Relaxed structures: GaAlO3

Films of GaAlO3 with (11-20) faces were cut to different thicknesses. Each has the bulk's composition, and bare surfaces. The in-plane lattice was held at the bulk's, and all atoms relaxed.

The (11-20) surface of GaAlO3 (R3c), 4.9 Å film, relaxed in LDA (Quantum ESPRESSO):
20
Lattice="7.0988 0.0002 0 -0.472 5.1622 0 0 0 17.3299" pbc="T T F"
O 5.241 2.608 6.564
O 2.761 0.69 6.726
O 0.303 4.368 6.872
Ga 0.931 1.026 7.367
Ga 4.356 1.332 7.438
Al 5.74 3.956 7.551
Al 2.048 4.243 7.564
O 3.836 4.334 8.023
O 6.29 0.681 8.081
O 1.627 2.574 8.204
O 1.391 5.155 9.126
O 6.054 3.262 9.248
O 4.072 1.753 9.306
Al 5.976 1.375 9.779
Al 2.284 1.662 9.766
Ga 4.12 3.913 9.892
Ga 0.695 3.607 9.963
O 0.54 1.787 10.458
O 2.525 3.271 10.604
O 5.477 0.027 10.765

The (11-20) surface of GaAlO3 (R3c), 7.3 Å film, relaxed in LDA (Quantum ESPRESSO):
30
Lattice="7.0988 0.0002 0 -0.472 5.1622 0 0 0 19.7552" pbc="T T F"
O 5.26 2.623 6.496
O 2.782 0.69 6.717
O 0.307 4.414 6.832
Ga 4.366 1.355 7.363
Ga 0.963 1.04 7.463
Al 5.759 3.987 7.46
Al 2.039 4.231 7.556
O 3.839 4.284 8
O 6.271 0.704 8.12
O 1.607 2.59 8.302
O 6.085 3.285 9.132
O 1.38 5.159 9.06
O 4.058 1.742 9.239
Al 5.893 1.507 9.792
Ga 4.181 3.689 9.766
Al 2.343 1.507 9.963
Ga 0.632 3.689 9.989
O 0.509 1.741 10.516
O 2.535 3.285 10.623
O 4.929 5.159 10.696
O 5.157 2.59 11.453
O 2.722 0.704 11.635
O 0.289 4.284 11.755
Al 5.589 4.231 12.199
Ga 4.512 1.04 12.293
Al 2.21 3.987 12.295
Ga 0.817 1.355 12.392
O 3.857 4.414 12.924
O 6.331 0.69 13.038
O 1.71 2.623 13.26

The (11-20) surface of GaAlO3 (R3c), 9.7 Å film, relaxed in LDA (Quantum ESPRESSO):
40
Lattice="7.0988 0.0002 0 -0.472 5.1622 0 0 0 22.1806" pbc="T T F"
O 5.266 2.638 6.477
O 2.794 0.7 6.715
O 0.311 4.414 6.833
Ga 4.382 1.373 7.355
Ga 0.953 1.034 7.465
Al 5.752 3.991 7.464
Al 2.061 4.246 7.552
O 3.844 4.274 8.03
O 6.263 0.705 8.132
O 1.612 2.596 8.309
O 1.852 0.01 9.039
O 6.088 3.281 9.12
O 4.062 1.747 9.217
Al 5.86 1.496 9.835
Ga 4.209 3.711 9.822
Al 2.362 1.547 9.896
Ga 0.636 3.674 9.927
O 0.511 1.73 10.502
O 2.524 3.308 10.649
O 4.926 5.152 10.802
O 5.162 2.571 11.379
O 2.76 0.727 11.531
O 0.275 4.311 11.679
Ga 0.872 1.093 12.253
Al 2.126 4.128 12.285
Al 5.624 4.077 12.345
Ga 4.445 1.13 12.359
O 3.826 4.328 12.963
O 6.324 0.7 13.061
O 1.616 2.591 13.142
O 1.848 0.015 13.871
O 6.027 3.287 14.048
O 4.08 1.692 14.15
Al 2.297 1.665 14.628
Al 5.988 1.41 14.716
Ga 0.717 3.615 14.715
Ga 4.146 3.954 14.825
O 0.547 1.833 15.347
O 2.558 3.281 15.465
O 5.502 0.057 15.703
